Computed properties of CoIn2Si2 (C2/m)

This crystal was derived from CoAl2Si2 (C2/m) by replacing Al by In.

How was it computed?
The geometry is from r2SCAN (VASP, 450 eV cutoff) under symmetry constraints. Values from PBEsol (GPAW) and the machine-learned potential MACE-MPA-0 follow a separate relaxation.

Computing times, on virtual CPUs of a shared Intel Xeon server
Method | k-points | One run
r2SCAN (VASP) | 10×10×4 | not given
PBEsol (GPAW) | 10×10×4 | 3.7 min on 8 CPUs
TM (VASP) | 10×10×4 | not given
MACE-MPA-0 | n/a | under 1 s on 1 CPU
One run is the wall time to compute the 10-atom cell from scratch, at fixed geometry with those k-points, plus any analysis of its bands, orbitals and charges, which differs between methods.

A machine-learned potential finds that this structure, once disturbed, distorts and gains at least 34 meV per atom. The properties listed below are for a state with no moment on Co. The density of states is a broadened average over interpolated bands, and can be 20% or more from the value at the Fermi level itself.

Where are the atoms?
The crystal is monoclinic, C2/m (No. 12), with a = 10.103 Å, b = 3.671 Å, c = 9.723 Å, β = 105.9°. Its sites are In 4i (0.0707, 0, 0.660), 4i (0.5639, 0, 0.149); Si 4i (0.2752, 0, 0.087), 4i (0.3281, 0, 0.554); Co 4i (0.2205, 0, 0.309).

What is known of its stability?
At 0 K, MACE-MPA-0 finds no imaginary vibration in a supercell of 40 atoms. In r2SCAN it is unstable against its elements.

What does the calculation predict?
Method | Formation energy (eV/atom) | Volume per atom (Å³) | Bulk modulus (GPa) | Density of states at E_F (states/eV per atom)
r2SCAN | 0.104 | 17.34 | n/a | 0.46
PBEsol | −0.023 | 16.98 | n/a | 0.47
MACE-MPA-0 | 0.021 | 17.39 | 79 | n/a

It has no band gap in r2SCAN, and the states at the Fermi level are mainly Co d.